Relaxed structures from a DFT study of Sn on Se's site in As2Se3 (C2/m)

They can include metastable forms and reference structures, such as a clean host or a free molecule. Learned potentials proposed many of the starting structures, and made any amorphous part.

A periodic cell (As20Se29Sn, charge +3, atomic moments summing to 0.6 μB), relaxed in r2SCAN+rVV10:
50
Lattice="-0.8078 0 9.4708 6.8407 -9.333 0.0162 6.8407 9.333 0.0162" pbc="T T T"
Se 5.051 -1.799 0.192
Se 5.009 5.578 0.222
Se 4.973 -5.574 0.321
Se 11.885 0.04 0.283
Se 4.95 1.859 0.316
As 9.479 -3.803 1.272
As 2.485 -1.919 1.307
As 9.515 3.811 1.293
As 9.539 0.071 1.386
As 2.644 1.795 1.394
Se 7.152 -3.787 2.711
Se 7.114 -0.011 2.653
Se 7.171 7.449 2.661
Se 7.099 -7.465 2.838
Se 7.024 3.736 2.784
Se 3.426 -3.792 3.041
Se 10.319 -1.823 3.149
Se 3.449 -0.043 3.126
Se 10.264 1.896 3.136
Se 3.53 3.74 3.257
As 8.099 -1.866 4.042
As 8.031 1.868 4.067
As 8.091 5.525 4.116
As 8.046 -5.578 4.184
As 1.296 0.024 4.162
As 4.502 2.165 5.096
As 4.879 -5.673 5.398
As 11.688 0.01 5.388
As 4.771 5.729 5.371
As 5.208 -1.98 5.646
Se 2.885 -1.866 6.172
Se 2.401 1.912 6.178
Se 9.455 3.746 6.191
Se 9.385 -3.677 6.26
Se 9.456 0.021 6.29
Se 5.681 3.76 6.573
Se 5.778 -7.505 6.792
Se 5.804 7.515 6.782
Se 5.875 -3.942 6.886
Sn 6.046 -0.368 7.944
As 3.359 -3.734 8.127
As 10.276 -1.808 8.145
As 3.173 0.042 8.219
As 10.156 1.827 8.161
As 3.301 3.792 8.152
Se 7.774 1.799 9.077
Se 7.823 5.61 9.096
Se 7.817 -5.591 9.215
Se 7.895 -1.902 9.158
Se 0.894 0.041 9.162

A periodic cell (As20Se29Sn), relaxed in r2SCAN+rVV10:
50
Lattice="-0.8078 0 9.4708 6.8407 -9.333 0.0162 6.8407 9.333 0.0162" pbc="T T T"
Se 5.01 -5.714 0.272
Se 5.031 -1.92 0.272
Se 11.792 -0.053 0.281
Se 5.06 1.884 0.326
Se 4.962 5.609 0.266
As 2.679 -1.898 1.003
As 2.77 1.833 1.217
As 9.53 3.74 1.211
As 9.471 -3.725 1.337
As 9.475 0.01 1.391
Se 7.018 -7.562 2.688
Se 7.055 -3.819 2.731
Se 7.066 3.795 2.72
Se 6.91 7.469 2.67
Se 7.061 -0.011 2.8
Se 3.397 -3.51 3.225
Se 10.241 -1.907 3.197
Sn 3.468 -0.225 3.249
Se 10.279 1.868 3.167
Se 3.403 3.611 3.185
As 7.988 -5.714 4.047
As 7.954 5.682 4.016
As 8.029 -1.934 4.129
As 8.089 1.926 4.103
As 0.872 -0.075 4.152
As 4.855 -1.533 5.222
As 11.64 -0.054 5.415
As 4.882 1.9 5.395
As 4.755 5.597 5.392
As 4.934 -5.623 5.456
Se 9.341 -0.029 6.25
Se 2.64 1.791 6.239
Se 9.48 3.737 6.238
Se 9.355 -3.808 6.276
Se 2.74 -1.865 6.324
Se 5.895 0.103 6.705
Se 5.727 -7.604 6.812
Se 5.804 3.822 6.767
Se 5.686 7.435 6.793
Se 5.85 -3.982 6.898
As 3.531 -3.788 8.039
As 3.402 0.005 8.055
As 10.162 1.829 8.133
As 10.073 -1.867 8.164
As 3.356 3.761 8.19
Se 1.08 0.007 8.954
Se 7.852 5.533 9.033
Se 7.862 -5.657 9.196
Se 7.754 -1.896 9.246
Se 7.803 1.9 9.248

A periodic cell (As40Se59Sn, charge -2), relaxed in r2SCAN+rVV10:
100
Lattice="-13.6814 0 -0.0324 -6.0329 9.333 -9.487 -6.0329 -9.333 -9.487" pbc="T T T"
Se -13.879 0.004 -18.548
As -16.188 0.008 -17.586
Se -11.834 -1.872 -16.158
Se -18.684 -0.002 -16.169
Se -11.838 1.882 -16.164
Se -15.442 -1.863 -15.756
Se -15.449 1.862 -15.755
Sn -22.225 0.013 -15.616
As -10.829 -3.741 -14.828
As -17.666 -1.891 -14.8
As -17.672 1.89 -14.798
As -10.845 3.749 -14.831
As -11.104 0.006 -14.65
As -21.063 -1.741 -13.895
As -21.081 1.798 -13.893
As -14.097 -3.747 -13.603
As -14.063 0.002 -13.602
As -14.099 3.746 -13.594
Se -16.335 -3.749 -12.673
Se -9.479 -1.89 -12.655
Se -16.337 -0.006 -12.661
Se -9.494 1.898 -12.652
Se -16.338 3.746 -12.677
Se -9.403 -5.633 -12.632
Se -9.405 5.627 -12.618
Se -19.99 0.024 -12.485
Se -13.071 -5.598 -12.242
Se -13.118 -1.88 -12.204
Se -13.124 1.879 -12.196
Se -13.07 5.594 -12.23
Se -19.885 -3.928 -12.027
Se -19.881 3.915 -12.038
As -8.641 0 -10.882
As -15.559 -5.601 -10.769
As -8.515 -3.743 -10.847
As -15.559 -1.855 -10.819
As -15.567 1.858 -10.818
As -8.54 3.741 -10.834
As -15.564 5.599 -10.764
As -8.709 -7.469 -10.737
As -8.708 7.462 -10.735
Se -10.993 -0.001 -9.863
Se -11.034 -7.455 -9.794
Se -17.866 -5.572 -9.839
Se -11.04 -3.717 -9.78
Se -17.91 -1.85 -9.824
Se -17.915 1.851 -9.816
Se -11.03 3.715 -9.777
Se -17.868 5.567 -9.832
Se -11.03 7.447 -9.792
Se -14.697 -3.696 -9.161
Se -7.772 -1.865 -9.208
Se -14.678 0.004 -9.19
Se -7.777 1.862 -9.19
Se -14.698 3.703 -9.169
Se -14.636 -7.43 -9.103
Se -7.837 -5.608 -9.097
Se -7.838 5.604 -9.095
Se -14.639 7.433 -9.106
As -17.051 -3.695 -8.259
As -10.14 -1.893 -8.262
As -17.057 3.72 -8.253
As -10.181 -5.541 -8.2
As -10.127 1.88 -8.241
As -10.182 5.553 -8.189
As -16.905 -7.448 -8.069
As -16.997 0.01 -8.147
As -16.907 7.48 -8.059
Se -12.606 -1.846 -6.77
Se -12.611 1.847 -6.767
Se -12.653 -5.579 -6.697
Se -5.815 -3.732 -6.721
Se -5.786 0.002 -6.71
Se -5.805 3.737 -6.716
Se -12.651 5.58 -6.697
Se -16.241 -5.545 -6.283
Se -9.399 -3.73 -6.3
Se -16.245 -1.864 -6.336
Se -9.352 -0.002 -6.255
Se -16.234 1.858 -6.334
Se -9.389 3.723 -6.295
Se -16.233 5.556 -6.291
As -11.64 -3.708 -5.379
As -4.777 -1.87 -5.354
As -11.59 -0.001 -5.391
As -11.636 3.704 -5.384
As -4.764 1.874 -5.35
As -8.063 -1.855 -4.093
As -14.853 -0.004 -4.066
As -8.061 1.847 -4.103
As -14.745 -3.71 -3.98
As -14.748 3.71 -3.992
Se -10.285 -1.846 -3.112
Se -3.437 -0.006 -3.126
Se -10.279 1.85 -3.113
Se -7.019 -0.005 -2.752
Se -13.842 -1.78 -2.665
Se -13.847 1.776 -2.671
As -9.503 -0.002 -1.241
Se -11.772 0.007 -0.209

A periodic cell (As40Se59Sn), relaxed in r2SCAN+rVV10:
100
Lattice="-13.6814 0 -0.0324 -6.0329 9.333 -9.487 -6.0329 -9.333 -9.487" pbc="T T T"
Se -13.884 0.045 -18.679
As -16.193 0.002 -17.683
Se -11.905 -1.831 -16.285
Se -18.681 0.011 -16.252
Se -11.888 1.887 -16.277
Se -15.434 -1.837 -15.794
Se -15.438 1.869 -15.804
Sn -22.224 -0.053 -15.691
As -10.868 -3.657 -14.912
As -17.675 -1.859 -14.892
As -17.673 1.89 -14.873
As -10.829 3.696 -14.896
As -11.165 0.022 -14.785
As -20.991 1.558 -13.773
As -14.101 -3.697 -13.625
As -14.039 0.008 -13.609
As -14.097 3.727 -13.634
As -20.869 -1.893 -13.547
Se -9.504 -5.559 -12.691
Se -16.333 -3.721 -12.674
Se -9.446 -1.831 -12.664
Se -16.335 3.729 -12.703
Se -9.429 5.612 -12.685
Se -16.317 -0.001 -12.635
Se -9.431 1.842 -12.638
Se -13.095 -5.574 -12.257
Se -19.877 -0.054 -12.279
Se -13.096 5.606 -12.271
Se -19.89 -3.839 -12.212
Se -13.087 -1.857 -12.226
Se -13.104 1.89 -12.221
Se -19.887 3.93 -12.129
As -15.501 -5.562 -10.853
As -8.521 3.747 -10.883
As -15.515 5.591 -10.857
As -8.742 -7.451 -10.824
As -8.702 -3.728 -10.766
As -15.539 -1.832 -10.821
As -8.683 0.015 -10.79
As -15.542 1.861 -10.833
As -8.705 7.465 -10.84
Se -17.884 5.613 -9.899
Se -11.04 7.474 -9.852
Se -11.056 -7.453 -9.824
Se -17.87 -5.608 -9.843
Se -11.034 -3.716 -9.799
Se -17.88 -1.894 -9.798
Se -11 0.025 -9.835
Se -17.89 1.903 -9.816
Se -11.021 3.751 -9.827
Se -14.664 -7.465 -9.229
Se -7.849 -5.591 -9.181
Se -14.646 -3.735 -9.194
Se -14.669 0.014 -9.194
Se -7.774 1.905 -9.188
Se -14.666 3.76 -9.203
Se -7.82 5.655 -9.189
Se -14.68 7.479 -9.234
Se -7.813 -1.883 -9.143
As -17.026 7.498 -8.355
As -16.996 -7.485 -8.348
As -10.137 1.954 -8.255
As -17.005 3.767 -8.259
As -10.166 5.593 -8.263
As -10.189 -5.593 -8.185
As -16.966 -3.723 -8.192
As -10.137 -1.837 -8.165
As -17.009 0.022 -8.178
Se -12.641 -5.585 -6.763
Se -12.619 -1.833 -6.777
Se -12.606 1.886 -6.804
Se -5.79 3.789 -6.765
Se -12.643 5.62 -6.78
Se -5.766 -3.753 -6.749
Se -5.774 0.012 -6.735
Se -16.222 -1.864 -6.373
Se -16.241 1.905 -6.376
Se -16.264 5.749 -6.363
Se -16.229 -5.686 -6.332
Se -9.398 -3.728 -6.319
Se -9.361 0.013 -6.31
Se -9.386 3.768 -6.339
As -11.646 -3.707 -5.404
As -4.76 -1.871 -5.373
As -11.607 0.033 -5.408
As -4.778 1.91 -5.38
As -11.635 3.755 -5.432
As -8.059 -1.86 -4.192
As -14.883 0.038 -4.16
As -8.046 1.89 -4.181
As -14.783 -3.729 -4.083
As -14.904 3.754 -4.142
Se -10.284 -1.855 -3.223
Se -3.462 0.025 -3.22
Se -10.27 1.887 -3.231
Se -13.885 -1.757 -2.772
Se -7.046 0.008 -2.816
Se -13.901 1.887 -2.8
As -9.475 0.008 -1.429
Se -11.84 0.036 -0.478

A periodic cell (As40Se59Sn, charge -1, atomic moments summing to 0.6 μB), relaxed in r2SCAN+rVV10:
100
Lattice="-13.6814 0 -0.0324 -6.0329 9.333 -9.487 -6.0329 -9.333 -9.487" pbc="T T T"
Se -13.893 -0.024 -18.615
As -16.208 0.003 -17.639
Se -11.86 -1.881 -16.208
Se -18.69 -0.014 -16.207
Se -11.86 1.862 -16.221
Se -15.451 -1.878 -15.781
Se -15.444 1.845 -15.783
Sn -22.216 0.03 -15.656
As -10.837 -3.726 -14.863
As -10.862 3.718 -14.866
As -17.677 -1.89 -14.83
As -17.673 1.867 -14.842
As -11.129 -0.004 -14.708
As -21.023 -1.633 -13.811
As -20.998 1.862 -13.674
As -14.112 -3.746 -13.609
As -14.044 -0.007 -13.603
As -14.105 3.724 -13.61
Se -9.429 -5.631 -12.652
Se -16.354 -3.751 -12.683
Se -9.466 -1.868 -12.658
Se -16.329 -0.016 -12.664
Se -16.346 3.725 -12.695
Se -9.515 1.867 -12.649
Se -9.485 5.595 -12.643
Se -19.94 0.06 -12.367
Se -13.096 -5.612 -12.252
Se -13.112 -1.892 -12.219
Se -13.119 1.872 -12.207
Se -19.918 3.833 -12.188
Se -13.091 5.586 -12.247
Se -19.888 -3.937 -12.09
As -8.558 -3.757 -10.868
As -8.717 -7.479 -10.79
As -15.557 -5.599 -10.804
As -15.569 -1.861 -10.825
As -8.695 -0.012 -10.799
As -15.573 1.841 -10.825
As -8.689 3.73 -10.793
As -15.574 5.57 -10.8
As -8.736 7.453 -10.778
Se -17.892 5.543 -9.857
Se -11.051 -7.477 -9.82
Se -17.881 -5.593 -9.844
Se -11.045 -3.748 -9.801
Se -17.916 -1.87 -9.832
Se -11.018 -0.019 -9.836
Se -17.92 1.848 -9.822
Se -11.045 3.719 -9.795
Se -11.058 7.448 -9.805
Se -14.659 -7.456 -9.159
Se -14.697 -3.726 -9.175
Se -7.806 -1.883 -9.185
Se -14.698 -0.006 -9.196
Se -7.829 1.862 -9.151
Se -14.695 3.709 -9.186
Se -14.661 7.435 -9.159
Se -7.848 -5.631 -9.148
Se -7.856 5.585 -9.148
As -16.955 -7.455 -8.173
As -10.186 -5.584 -8.218
As -17.041 -3.72 -8.234
As -10.166 -1.93 -8.236
As -17.035 0.004 -8.173
As -10.157 1.85 -8.174
As -17.044 3.728 -8.236
As -10.196 5.583 -8.176
As -16.929 7.503 -8.135
Se -12.633 -1.875 -6.771
Se -12.636 1.842 -6.76
Se -12.663 -5.608 -6.726
Se -5.824 -3.753 -6.742
Se -5.81 -0.003 -6.729
Se -5.802 3.741 -6.735
Se -12.651 5.577 -6.722
Se -16.257 -5.594 -6.315
Se -9.403 -3.75 -6.319
Se -16.265 -1.878 -6.346
Se -9.385 -0.007 -6.291
Se -16.25 1.852 -6.346
Se -9.406 3.714 -6.301
Se -16.239 5.585 -6.321
As -11.648 -3.741 -5.397
As -4.805 -1.882 -5.373
As -11.624 -0.023 -5.395
As -4.785 1.866 -5.371
As -11.652 3.705 -5.381
As -14.86 -3.732 -4.074
As -8.069 -1.879 -4.121
As -14.889 -0.026 -4.11
As -8.071 1.846 -4.128
As -14.776 3.712 -4.036
Se -10.3 -1.867 -3.163
Se -3.468 -0.021 -3.165
Se -10.297 1.844 -3.157
Se -7.041 -0.017 -2.775
Se -13.893 -1.852 -2.73
Se -13.884 1.754 -2.714
As -9.506 -0.012 -1.31
Se -11.802 -0.006 -0.285

A periodic cell (As20Se29Sn), relaxed in r2SCAN+rVV10:
50
Lattice="-0.8078 0 9.4708 6.8407 -9.333 0.0162 6.8407 9.333 0.0162" pbc="T T T"
Se 5.013 -5.63 0.276
Se 5.079 -1.894 0.315
Se 11.822 -0.003 0.3
Se 5.026 1.883 0.347
Se 5.009 5.649 0.303
As 2.779 -1.854 1.208
As 2.712 1.815 1.152
As 9.534 -3.752 1.268
As 9.536 3.73 1.338
As 9.501 -0.022 1.398
Se 6.947 -7.518 2.693
Se 7.064 -3.81 2.736
Se 7.087 3.794 2.739
Se 7.041 7.52 2.715
Se 7.081 -0.016 2.808
Se 3.439 -3.628 3.237
Se 10.28 -1.901 3.193
Se 10.277 1.862 3.22
Se 3.378 3.522 3.225
Sn 3.511 0.169 3.368
As 7.939 -5.703 4.042
As 8.085 -1.958 4.134
As 8.051 1.904 4.122
As 8.018 5.678 4.071
As 0.876 0.02 4.189
As 4.827 -1.723 5.332
As 4.803 -5.601 5.421
As 4.915 1.747 5.413
As 11.69 0.009 5.455
As 4.9 5.601 5.456
Se 9.463 -3.774 6.266
Se 2.643 -1.806 6.298
Se 9.382 -0.005 6.291
Se 2.699 1.843 6.339
Se 9.395 3.773 6.312
Se 5.905 -0.036 6.749
Se 5.731 -7.483 6.821
Se 5.787 -3.839 6.766
Se 5.879 3.899 6.846
Se 5.755 7.516 6.835
As 3.42 -3.761 8.138
As 3.403 -0.003 8.112
As 3.417 3.763 8.149
As 10.148 -1.847 8.164
As 10.132 1.852 8.181
Se 1.083 -0.04 9.006
Se 7.892 -5.567 9.082
Se 7.886 5.636 9.215
Se 7.814 -1.902 9.256
Se 7.809 1.897 9.28

A periodic cell (As40Se59Sn), relaxed in r2SCAN+rVV10:
100
Lattice="-13.6814 0 -0.0324 -6.0329 9.333 -9.487 -6.0329 -9.333 -9.487" pbc="T T T"
Se -13.906 0.043 -18.649
As -16.214 0.008 -17.662
Se -11.856 -1.834 -16.292
Se -18.714 0.011 -16.253
Se -11.922 1.872 -16.268
Se -15.449 -1.816 -15.784
Se -15.488 1.871 -15.791
Sn -22.214 0.104 -15.69
As -10.847 -3.677 -14.889
As -17.679 -1.857 -14.873
As -17.728 1.889 -14.886
As -10.859 3.67 -14.898
As -11.166 0.019 -14.771
As -20.971 1.579 -13.694
As -14.118 -3.698 -13.633
As -20.965 -1.874 -13.555
As -14.044 0.006 -13.583
As -14.123 3.711 -13.603
Se -9.507 -5.567 -12.674
Se -16.345 -3.698 -12.705
Se -16.35 3.723 -12.658
Se -9.504 -1.82 -12.607
Se -16.325 0.026 -12.61
Se -9.421 1.851 -12.57
Se -9.414 5.588 -12.647
Se -13.122 -5.576 -12.265
Se -19.896 -0.09 -12.255
Se -19.925 -3.801 -12.223
Se -13.115 -1.862 -12.198
Se -13.1 1.884 -12.206
Se -13.13 5.598 -12.24
Se -19.853 3.954 -12
As -15.544 -5.561 -10.866
As -8.754 -7.464 -10.809
As -15.539 -1.824 -10.819
As -15.557 1.855 -10.816
As -8.512 3.751 -10.819
As -15.494 5.582 -10.832
As -8.721 7.456 -10.804
As -8.706 -3.724 -10.741
As -8.693 0.021 -10.75
Se -17.912 -5.569 -9.902
Se -11.081 -7.455 -9.824
Se -11.059 -3.714 -9.789
Se -17.892 -1.902 -9.777
Se -11.012 0.033 -9.801
Se -17.891 1.901 -9.795
Se -11.034 3.746 -9.788
Se -17.896 5.646 -9.814
Se -11.059 7.463 -9.835
Se -14.704 -7.456 -9.244
Se -7.876 -5.59 -9.164
Se -14.676 -3.749 -9.204
Se -14.669 -0.001 -9.177
Se -14.659 3.775 -9.179
Se -14.655 7.493 -9.247
Se -7.832 -1.901 -9.105
Se -7.784 1.901 -9.139
Se -7.845 5.663 -9.128
As -17.036 -7.499 -8.364
As -17.015 7.487 -8.322
As -10.229 -5.599 -8.196
As -17.007 -3.739 -8.238
As -10.161 1.955 -8.219
As -16.999 3.751 -8.215
As -10.199 5.6 -8.234
As -10.161 -1.855 -8.145
As -17 -0.004 -8.144
Se -12.682 -5.593 -6.78
Se -12.644 -1.842 -6.769
Se -12.619 1.883 -6.779
Se -5.787 -3.768 -6.739
Se -5.771 -0.012 -6.723
Se -5.785 3.768 -6.748
Se -12.667 5.632 -6.75
Se -16.23 -1.892 -6.361
Se -16.236 1.883 -6.357
Se -16.256 -5.756 -6.318
Se -9.446 -3.748 -6.3
Se -9.384 -0.005 -6.288
Se -9.406 3.776 -6.315
Se -16.252 5.695 -6.315
As -11.693 -3.717 -5.405
As -4.765 -1.898 -5.368
As -11.623 0.025 -5.387
As -4.772 1.896 -5.363
As -11.65 3.76 -5.404
As -8.1 -1.868 -4.188
As -8.09 1.893 -4.183
As -14.892 0.021 -4.126
As -14.91 3.738 -4.122
As -14.766 -3.75 -4.011
Se -10.306 -1.873 -3.215
Se -3.467 0.011 -3.189
Se -10.309 1.887 -3.228
Se -7.084 0.012 -2.819
Se -13.92 1.881 -2.759
Se -13.894 -1.765 -2.729
As -9.486 -0.013 -1.421
Se -11.858 -0.022 -0.45

A periodic cell (As20Se29Sn), relaxed in HSE06:
50
Lattice="-0.8078 0 9.4708 6.8407 -9.333 0.0162 6.8407 9.333 0.0162" pbc="T T T"
Se 5.143 1.949 0.231
Se 4.897 -5.619 0.32
Se 11.747 0.071 0.328
Se 5.002 5.688 0.296
Se 4.966 -1.919 0.354
As 2.676 -1.832 1.104
As 2.845 1.889 1.102
As 9.536 -3.833 1.317
As 9.436 3.729 1.317
As 9.516 -0.034 1.461
Se 7.04 -7.473 2.756
Se 7.121 -3.771 2.77
Se 7.02 3.815 2.793
Se 6.894 7.587 2.767
Se 7.083 0.023 2.873
Se 3.285 -3.47 3.154
Se 10.288 -1.815 3.242
Se 10.236 1.956 3.168
Se 3.459 3.624 3.232
Sn 3.427 -0.256 3.38
As 7.885 5.738 4.043
As 8.06 -5.648 4.068
As 8.079 -1.884 4.137
As 0.857 0.047 4.237
As 8.07 1.98 4.182
As 4.901 1.366 5.05
As 4.814 -5.628 5.48
As 5.063 -2.066 5.505
As 11.626 0.042 5.469
As 4.907 5.676 5.508
Se 2.766 -1.795 6.207
Se 2.867 1.841 6.238
Se 9.4 3.805 6.24
Se 9.488 -3.695 6.282
Se 9.347 0.039 6.287
Se 5.984 -0.127 6.614
Se 5.696 -7.462 6.845
Se 5.728 7.604 6.844
Se 5.869 -3.917 6.929
Se 5.812 3.958 6.922
As 3.413 0.009 7.935
As 3.654 3.734 8.044
As 10.116 -1.918 8.223
As 10.028 1.802 8.185
As 3.351 -3.801 8.264
Se 1.166 0.115 8.879
Se 7.859 5.615 9.111
Se 7.841 -5.655 9.303
Se 7.835 -1.954 9.312
Se 7.766 1.878 9.273

A periodic cell (As20Se29Sn, charge -1, net moment 1 μB), relaxed in HSE06:
50
Lattice="-0.8078 0 9.4708 6.8407 -9.333 0.0162 6.8407 9.333 0.0162" pbc="T T T"
Se 4.953 -5.66 0.295
Se 5.092 -1.927 0.267
Se 5.038 1.917 0.33
Se 4.928 5.622 0.309
Se 11.757 -0.035 0.364
As 9.467 3.803 1.174
As 9.465 -3.704 1.251
As 2.87 -1.888 1.317
As 2.821 1.876 1.317
As 9.528 0.05 1.438
Se 7.029 -3.786 2.742
Se 7.064 -7.543 2.759
Se 7.009 -0.005 2.818
Se 7.047 3.769 2.784
Se 7.101 7.467 2.754
Se 3.452 -3.744 3.178
Se 10.222 -1.872 3.175
Se 10.24 1.822 3.192
Se 3.385 3.71 3.199
Sn 3.573 0.026 3.276
As 7.986 -5.656 4.053
As 8.021 -1.929 4.101
As 8.037 1.889 4.098
As 8.065 5.622 4.064
As 1.02 -0.032 4.224
As 4.809 -1.462 5.163
As 4.813 1.971 5.415
As 4.805 5.638 5.427
As 4.967 -5.673 5.534
As 11.721 -0.047 5.456
Se 9.409 -3.742 6.276
Se 2.73 -1.829 6.288
Se 9.433 -0.033 6.285
Se 2.597 1.84 6.316
Se 9.517 3.676 6.268
Se 5.873 0.155 6.627
Se 5.808 3.858 6.778
Se 5.771 7.447 6.806
Se 5.794 -7.619 6.862
Se 5.801 -3.967 6.932
As 3.524 -3.766 8.075
As 3.36 -0.002 8.122
As 10.074 -1.838 8.177
As 10.121 1.85 8.181
As 3.321 3.78 8.209
Se 7.894 -5.599 9.17
Se 7.809 -1.883 9.169
Se 1.148 -0.034 9.153
Se 7.832 1.869 9.168
Se 7.864 5.572 9.167

A periodic cell (As20Se29Sn, charge -2), relaxed in HSE06:
50
Lattice="-0.8078 0 9.4708 6.8407 -9.333 0.0162 6.8407 9.333 0.0162" pbc="T T T"
Se 4.926 -5.659 0.25
Se 11.753 -0.004 0.311
Se 4.929 5.657 0.258
Se 5.014 -1.916 0.356
Se 5.021 1.907 0.365
As 9.455 -3.737 1.171
As 9.451 3.754 1.152
As 9.492 0.009 1.342
As 2.89 -1.844 1.553
As 2.894 1.845 1.552
Se 7.057 -3.791 2.763
Se 7.02 -0.004 2.793
Se 7.048 3.785 2.766
Se 7.106 -7.496 2.856
Se 7.096 7.481 2.863
Se 10.244 -1.853 3.145
Se 10.241 1.849 3.136
Se 3.458 -3.789 3.16
Se 3.46 3.779 3.177
Sn 3.601 0.003 3.372
As 8.062 -5.607 4.103
As 8.066 -1.908 4.081
As 8.063 1.899 4.072
As 8.065 5.596 4.101
As 1.051 -0.008 4.32
As 4.781 -1.688 5.315
As 11.776 -0.01 5.444
As 4.78 1.802 5.358
As 4.895 5.616 5.439
As 4.932 -5.619 5.459
Se 9.462 -3.715 6.221
Se 9.466 -0.007 6.205
Se 9.483 3.698 6.216
Se 2.612 -1.843 6.286
Se 2.593 1.853 6.301
Se 5.855 0.039 6.638
Se 5.841 -3.87 6.739
Se 5.833 3.837 6.716
Se 5.801 -7.539 6.836
Se 5.798 7.5 6.823
As 3.308 -3.766 8.133
As 10.096 -1.839 8.133
As 10.101 1.833 8.125
As 3.286 3.76 8.164
As 3.288 -0.001 8.303
Se 7.891 -5.519 9.09
Se 7.811 -1.845 9.107
Se 7.813 1.825 9.102
Se 7.888 5.505 9.059
Se 1.113 0.003 9.27

A periodic cell (As20Se29Sn), relaxed in DD-RSH-CAM:
50
Lattice="-0.8078 0 9.4708 6.8407 -9.333 0.0162 6.8407 9.333 0.0162" pbc="T T T"
Se 5.104 1.92 0.237
Se 4.926 -5.623 0.29
Se 4.969 -1.907 0.34
Se 11.776 0.075 0.304
Se 5.022 5.688 0.293
As 2.664 -1.814 1.111
As 2.792 1.891 1.108
As 9.551 -3.796 1.327
As 9.464 3.747 1.339
As 9.51 -0.024 1.439
Se 7.031 -7.477 2.759
Se 7.135 -3.787 2.77
Se 7.063 3.814 2.786
Se 6.931 7.574 2.756
Se 7.098 0.017 2.864
Se 3.34 -3.482 3.164
Se 10.307 -1.851 3.245
Se 10.277 1.938 3.199
Se 3.477 3.609 3.229
Sn 3.47 -0.196 3.349
As 8.076 -5.663 4.082
As 8.094 -1.893 4.143
As 7.941 5.732 4.063
As 0.874 0.039 4.237
As 8.094 1.969 4.187
As 4.895 1.405 5.105
As 4.769 -5.627 5.428
As 11.617 0.025 5.428
As 5.032 -2.037 5.5
As 4.888 5.652 5.477
Se 2.738 -1.815 6.227
Se 2.829 1.835 6.249
Se 9.365 3.803 6.239
Se 9.472 -3.722 6.293
Se 9.338 0.019 6.269
Se 5.944 -0.12 6.677
Se 5.672 -7.458 6.802
Se 5.712 7.587 6.827
Se 5.831 -3.916 6.905
Se 5.801 3.964 6.918
As 3.414 0.011 7.992
As 3.623 3.755 8.043
As 3.337 -3.785 8.235
As 10.135 -1.89 8.204
As 10.055 1.829 8.184
Se 1.124 0.093 8.908
Se 7.848 5.598 9.14
Se 7.837 -5.64 9.281
Se 7.829 -1.932 9.319
Se 7.775 1.876 9.304

A periodic cell (As20Se29Sn, charge -1, net moment 1 μB), relaxed in DD-RSH-CAM:
50
Lattice="-0.8078 0 9.4708 6.8407 -9.333 0.0162 6.8407 9.333 0.0162" pbc="T T T"
Se 4.963 -5.656 0.276
Se 5.05 -1.907 0.307
Se 11.75 -0.004 0.325
Se 5.045 1.903 0.315
Se 4.963 5.652 0.279
As 9.511 -3.721 1.279
As 2.825 -1.869 1.341
As 2.812 1.874 1.333
As 9.511 3.736 1.264
As 9.468 0.007 1.353
Se 7.09 -7.497 2.763
Se 7.07 -3.79 2.751
Se 7.017 -0.002 2.813
Se 7.07 3.787 2.755
Se 7.092 7.487 2.765
Se 3.463 -3.731 3.187
Se 10.245 -1.854 3.171
Se 10.249 1.847 3.167
Se 3.456 3.726 3.193
Sn 3.597 0.008 3.326
As 8.046 -5.632 4.075
As 8.054 -1.909 4.104
As 8.06 1.904 4.1
As 8.056 5.627 4.075
As 1.008 -0.004 4.239
As 4.772 -1.672 5.293
As 4.779 1.749 5.33
As 11.753 -0.009 5.446
As 4.856 5.623 5.45
As 4.887 -5.63 5.468
Se 9.438 -0.006 6.237
Se 9.422 -3.735 6.277
Se 2.62 -1.834 6.31
Se 2.607 1.837 6.315
Se 9.44 3.723 6.27
Se 5.851 0.022 6.669
Se 5.77 -7.537 6.839
Se 5.809 -3.909 6.809
Se 5.802 3.883 6.78
Se 5.767 7.506 6.83
As 3.383 -3.776 8.12
As 3.363 3.773 8.138
As 10.109 -1.846 8.156
As 3.371 0 8.195
As 10.113 1.84 8.152
Se 7.912 -5.577 9.164
Se 7.814 -1.877 9.178
Se 1.127 -0.002 9.188
Se 7.815 1.866 9.176
Se 7.913 5.567 9.155

A periodic cell (As20Se29Sn, charge -2), relaxed in DD-RSH-CAM:
50
Lattice="-0.8078 0 9.4708 6.8407 -9.333 0.0162 6.8407 9.333 0.0162" pbc="T T T"
Se 4.929 -5.665 0.265
Se 11.742 -0.002 0.307
Se 4.935 5.664 0.27
Se 5.017 -1.915 0.352
Se 5.019 1.907 0.357
As 9.462 -3.733 1.206
As 9.457 3.745 1.191
As 9.461 0.007 1.33
As 2.87 -1.845 1.521
As 2.867 1.846 1.516
Se 7.102 -7.492 2.827
Se 7.06 -3.788 2.759
Se 7.018 -0.004 2.803
Se 7.053 3.784 2.761
Se 7.097 7.481 2.832
Se 10.255 -1.849 3.141
Se 10.251 1.845 3.134
Se 3.472 -3.78 3.159
Se 3.472 3.773 3.173
Sn 3.618 0.001 3.359
As 8.061 -5.612 4.098
As 8.079 -1.909 4.097
As 8.076 1.9 4.089
As 8.064 5.604 4.097
As 1.048 -0.006 4.303
As 4.789 -1.697 5.314
As 4.786 1.773 5.344
As 11.79 -0.006 5.434
As 4.889 5.616 5.438
As 4.92 -5.618 5.455
Se 9.444 -3.72 6.226
Se 9.47 -0.005 6.193
Se 9.463 3.71 6.221
Se 2.609 -1.838 6.288
Se 2.595 1.843 6.302
Se 5.854 0.026 6.664
Se 5.824 3.852 6.74
Se 5.795 -7.532 6.839
Se 5.831 -3.871 6.761
Se 5.792 7.505 6.828
As 3.313 -3.771 8.141
As 10.101 -1.841 8.134
As 10.103 1.835 8.129
As 3.301 3.768 8.16
As 3.3 -0.002 8.287
Se 7.898 -5.524 9.1
Se 7.806 -1.844 9.113
Se 7.804 1.828 9.106
Se 7.894 5.513 9.079
Se 1.109 0.002 9.262
